Relaxed structures: Ge6Si

In Ge6Si, one Ge atom in 24 (site 1 of 12) was replaced by Al, Ga or Sb. All runs used one cell of 28 atoms, in which the atoms and the lattice relaxed.

Ge6Si (P1), relaxed in PBEsol (GPAW):
28
Lattice="-6.6168 1.9989 -0.0056 0.0006 7.9978 -0.0016 1.194 4.0014 -11.8969" pbc="T T T"
Ge 0.596 6.001 -10.625
Ge 0.597 10 -10.625
Ge -1.834 6 -10.195
Ge -1.833 9.999 -10.196
Si -2.409 8 -8.953
Si -2.409 11.999 -8.954
Ge -4.776 7.998 -8.51
Ge -4.775 11.997 -8.511
Ge -5.409 6 -7.235
Ge -5.409 9.998 -7.236
Ge -1.221 4 -6.857
Ge -1.221 7.999 -6.858
Ge -1.813 6 -5.561
Ge -1.813 9.999 -5.561
Ge -4.219 5.998 -5.086
Ge -4.219 9.997 -5.087
Ge -4.816 3.999 -3.796
Ge -4.815 7.998 -3.797
Ge -0.621 2 -3.412
Ge -0.621 5.999 -3.413
Ge -1.217 4 -2.123
Ge -1.216 7.999 -2.124
Ge -3.628 3.998 -1.638
Ge -3.628 7.997 -1.639
Si -4.21 1.999 -0.404
Si -4.21 5.998 -0.405
Ge -6.585 1.998 -0.01
Ge -6.585 5.997 -0.01

Ge6Si (P1), relaxed in LDA (CP2K):
28
Lattice="-6.5136 1.9671 -0.0046 0.001 7.8714 -0.0011 1.1771 3.9375 -11.7147" pbc="T T T"
Ge 0.589 5.906 -10.462
Ge 0.589 9.841 -10.462
Ge -1.802 5.904 -10.039
Ge -1.801 9.84 -10.039
Si -2.37 7.873 -8.811
Si -2.37 11.808 -8.811
Ge -4.705 7.871 -8.377
Ge -4.705 11.807 -8.378
Ge -5.325 5.904 -7.122
Ge -5.325 9.84 -7.123
Ge -1.2 3.936 -6.743
Ge -1.2 7.872 -6.744
Ge -1.783 5.905 -5.469
Ge -1.783 9.841 -5.47
Ge -4.152 5.903 -5.01
Ge -4.151 9.839 -5.011
Ge -4.74 3.936 -3.743
Ge -4.74 7.872 -3.744
Ge -0.608 1.968 -3.357
Ge -0.608 5.904 -3.358
Ge -1.195 3.937 -2.091
Ge -1.195 7.872 -2.091
Ge -3.569 3.935 -1.621
Ge -3.569 7.87 -1.622
Si -4.144 1.968 -0.401
Si -4.144 5.903 -0.401
Ge -6.486 1.967 -0.008
Ge -6.486 5.902 -0.009

Al substituting for Ge (site 1 of 12) in Ge6Si (P1), 1 in 24, relaxed in PBEsol (GPAW):
28
Lattice="-6.633 1.9841 0.0019 0.0054 7.9539 -0.0014 1.2131 3.9798 -11.9789" pbc="T T T"
Ge -5.386 9.938 -11.969
Ge 0.621 5.953 -10.662
Ge 0.601 9.956 -10.678
Ge -1.802 5.979 -10.268
Ge -1.823 9.924 -10.264
Si -2.422 7.95 -8.997
Si -2.411 11.932 -9.033
Ge -4.781 11.912 -8.571
Ge -4.783 7.97 -8.548
Ge -5.423 5.959 -7.274
Ge -5.416 9.947 -7.233
Ge -1.226 3.974 -6.941
Ge -1.22 7.958 -6.906
Ge -1.822 5.952 -5.612
Ge -1.814 9.959 -5.601
Ge -4.231 5.961 -5.122
Ge -4.219 9.947 -5.095
Ge -4.829 3.983 -3.79
Ge -4.826 7.949 -3.804
Ge -0.625 5.972 -3.473
Ge -0.637 1.981 -3.449
Ge -1.195 3.989 -2.135
Ge -1.198 7.942 -2.142
Ge -3.609 7.95 -1.664
Ge -3.611 3.976 -1.644
Si -4.169 1.983 -0.404
Si -4.214 5.967 -0.399
Al -6.573 1.982 -0.031

Al substituting for Ge (site 1 of 12) in Ge6Si (P1), 1 in 24, relaxed in LDA (CP2K):
28
Lattice="-6.5352 1.9521 0.0052 0.0042 7.8221 -0.0018 1.2007 3.9143 -11.8052" pbc="T T T"
Ge 0.612 5.859 -10.498
Ge 0.591 9.789 -10.515
Ge -1.771 5.881 -10.119
Ge -1.793 9.76 -10.114
Si -2.383 7.819 -8.858
Si -2.374 11.735 -8.893
Ge -4.713 7.838 -8.418
Ge -4.713 11.715 -8.44
Ge -5.343 5.861 -7.161
Ge -5.336 9.783 -7.122
Ge -1.204 3.909 -6.829
Ge -1.198 7.826 -6.797
Ge -1.791 5.854 -5.523
Ge -1.784 9.794 -5.513
Ge -4.163 5.863 -5.047
Ge -4.153 9.781 -5.022
Ge -4.754 7.818 -3.754
Ge -4.755 3.916 -3.74
Ge -0.619 1.948 -3.399
Ge -0.609 5.874 -3.421
Ge -1.177 3.923 -2.11
Ge -1.181 7.811 -2.114
Ge -3.552 7.82 -1.651
Ge -3.552 3.911 -1.629
Si -4.108 1.951 -0.401
Si -4.151 5.869 -0.398
Al -6.481 1.951 -0.03
Ge -6.504 5.86 0.005

Ga substituting for Ge (site 1 of 12) in Ge6Si (P1), 1 in 24, relaxed in PBEsol (GPAW):
28
Lattice="-6.6309 1.9813 0.0018 0.0056 7.9434 -0.0027 1.2131 3.9764 -11.9696" pbc="T T T"
Ge -5.382 9.926 -11.966
Ge 0.621 5.937 -10.666
Ge 0.606 9.956 -10.68
Ge -1.803 5.968 -10.265
Ge -1.818 9.916 -10.259
Si -2.416 7.94 -8.994
Si -2.408 11.918 -9.023
Ge -4.779 7.956 -8.551
Ge -4.778 11.9 -8.57
Ge -5.42 5.953 -7.268
Ge -5.414 9.933 -7.237
Ge -1.223 3.971 -6.929
Ge -1.218 7.947 -6.903
Ge -1.82 5.948 -5.602
Ge -1.812 9.944 -5.594
Ge -4.228 5.954 -5.117
Ge -4.217 9.932 -5.097
Ge -4.827 3.976 -3.789
Ge -4.825 7.94 -3.8
Ge -0.623 5.968 -3.461
Ge -0.632 1.976 -3.441
Ge -1.199 3.982 -2.132
Ge -1.196 7.935 -2.121
Ge -3.609 7.943 -1.66
Ge -3.613 3.967 -1.641
Si -4.191 1.981 -0.399
Si -4.213 5.96 -0.4
Ga -6.569 1.979 -0.035

Ga substituting for Ge (site 1 of 12) in Ge6Si (P1), 1 in 24, relaxed in LDA (CP2K):
28
Lattice="-6.5273 1.9501 0.003 0.0056 7.8187 -0.0023 1.1962 3.9135 -11.7834" pbc="T T T"
Ge -5.299 9.77 -11.78
Ge 0.612 5.844 -10.499
Ge 0.599 9.801 -10.513
Ge -1.772 5.873 -10.106
Ge -1.785 9.76 -10.099
Si -2.369 11.73 -8.875
Si -2.376 7.815 -8.85
Ge -4.708 7.829 -8.416
Ge -4.708 11.714 -8.433
Ge -5.335 5.859 -7.152
Ge -5.329 9.776 -7.124
Ge -1.201 3.908 -6.81
Ge -1.196 7.822 -6.787
Ge -1.789 5.855 -5.507
Ge -1.781 9.785 -5.5
Ge -4.159 5.861 -5.038
Ge -4.149 9.775 -5.021
Ge -4.75 3.912 -3.736
Ge -4.748 7.816 -3.746
Ge -0.617 1.944 -3.386
Ge -0.609 5.875 -3.403
Ge -1.18 3.919 -2.101
Ge -1.175 7.811 -2.086
Ge -3.554 3.904 -1.625
Ge -3.551 7.82 -1.642
Si -4.133 1.95 -0.395
Si -4.147 5.866 -0.398
Ga -6.47 1.949 -0.034

Sb substituting for Ge (site 1 of 12) in Ge6Si (P1), 1 in 24, relaxed in PBEsol (GPAW):
28
Lattice="-6.6972 2.0366 -0.009 -0.0163 8.0926 0.0323 1.178 3.9958 -11.9284" pbc="T T T"
Ge 0.548 6.152 -10.542
Ge 0.529 9.943 -10.533
Ge -1.904 6.044 -10.178
Ge -1.929 10.074 -10.183
Si -2.481 8.062 -8.94
Si -2.478 12.097 -8.944
Ge -4.845 8.08 -8.459
Ge -4.847 12.114 -8.459
Ge -5.509 6.043 -7.24
Ge -5.507 10.097 -7.202
Ge -1.259 4.024 -6.881
Ge -1.26 8.071 -6.848
Ge -1.869 6.038 -5.589
Ge -1.872 10.097 -5.566
Ge -4.286 6.058 -5.091
Ge -4.285 10.112 -5.061
Ge -4.882 4.035 -3.811
Ge -4.896 8.082 -3.81
Ge -0.628 2.045 -3.455
Ge -0.635 6.029 -3.451
Ge -1.326 8.075 -2.264
Ge -1.245 4.038 -2.132
Ge -3.67 4.075 -1.655
Ge -3.713 8.072 -1.636
Si -4.12 2.03 -0.434
Si -4.262 6.063 -0.381
Sb -6.673 2.046 -0.015
Ge -6.655 6.093 -0.029

Sb substituting for Ge (site 1 of 12) in Ge6Si (P1), 1 in 24, relaxed in LDA (CP2K):
28
Lattice="-6.5845 2.0058 -0.014 -0.0156 7.9714 0.0296 1.1502 3.9392 -11.7524" pbc="T T T"
Ge 0.531 6.074 -10.382
Ge 0.511 9.787 -10.376
Ge -1.878 5.959 -10.03
Ge -1.905 9.923 -10.036
Si -2.447 7.944 -8.805
Si -2.44 11.92 -8.814
Ge -4.777 7.964 -8.335
Ge -4.778 11.932 -8.339
Ge -5.42 5.954 -7.139
Ge -5.419 9.95 -7.096
Ge -1.243 3.963 -6.777
Ge -1.244 7.952 -6.742
Ge -1.839 5.948 -5.507
Ge -1.842 9.948 -5.482
Ge -4.218 5.968 -5.025
Ge -4.217 9.962 -4.991
Ge -4.802 3.977 -3.763
Ge -4.816 7.961 -3.765
Ge -0.62 2.015 -3.404
Ge -0.626 5.938 -3.403
Ge -1.304 7.953 -2.245
Ge -1.22 3.979 -2.103
Ge -3.606 4.014 -1.643
Ge -3.65 7.95 -1.628
Si -4.038 1.999 -0.437
Si -4.188 5.973 -0.384
Sb -6.566 2.014 -0.017
Ge -6.547 6.001 -0.033
